Relaxed structures: FeNbS4

Biaxial strain was applied to FeNbS4 in the (0001) plane. Positive strain is tensile. The atoms and the rest of the lattice relaxed, so that the only stress is the imposed one.

FeNbS4 (P-6m2), spin-polarized, relaxed in rev-vdW-DF2 (VASP):
{"group": "P-6m2", "cell": {"a": 3.245, "c": 11.561}, "sites": [["Fe", "1e", "2/3", "1/3", 0], ["Nb", "1d", "1/3", "2/3", 0.5], ["S", "2h", "1/3", "2/3", 0.1138], ["S", "2i", "2/3", "1/3", 0.3621]]}

FeNbS4 (P-6m2), +1.5% biaxial strain in the (0001) plane, spin-polarized, relaxed in rev-vdW-DF2 (VASP):
{"group": "P-6m2", "cell": {"a": 3.294, "c": 11.478}, "sites": [["Fe", "1e", "2/3", "1/3", 0], ["Nb", "1d", "1/3", "2/3", 0.5], ["S", "2h", "1/3", "2/3", 0.113], ["S", "2i", "2/3", "1/3", 0.3627]]}

FeNbS4 (P-6m2), +3% biaxial strain in the (0001) plane, spin-polarized, relaxed in rev-vdW-DF2 (VASP):
{"group": "P-6m2", "cell": {"a": 3.343, "c": 11.396}, "sites": [["Fe", "1e", "2/3", "1/3", 0], ["Nb", "1d", "1/3", "2/3", 0.5], ["S", "2h", "1/3", "2/3", 0.1121], ["S", "2i", "2/3", "1/3", 0.3632]]}

FeNbS4 (P-6m2), +4.5% biaxial strain in the (0001) plane, spin-polarized, relaxed in rev-vdW-DF2 (VASP):
{"group": "P-6m2", "cell": {"a": 3.392, "c": 11.295}, "sites": [["Fe", "1e", "2/3", "1/3", 0], ["Nb", "1d", "1/3", "2/3", 0.5], ["S", "2h", "1/3", "2/3", 0.111], ["S", "2i", "2/3", "1/3", 0.3636]]}

FeNbS4 (P-6m2), +4.5% biaxial strain in the (0001) plane, other dimensions held, spin-polarized, relaxed in rev-vdW-DF2 (VASP):
{"group": "P-6m2", "cell": {"a": 3.392, "c": 11.557}, "sites": [["Fe", "1e", "2/3", "1/3", 0], ["Nb", "1d", "1/3", "2/3", 0.5], ["S", "2h", "1/3", "2/3", 0.1091], ["S", "2i", "2/3", "1/3", 0.3663]]}
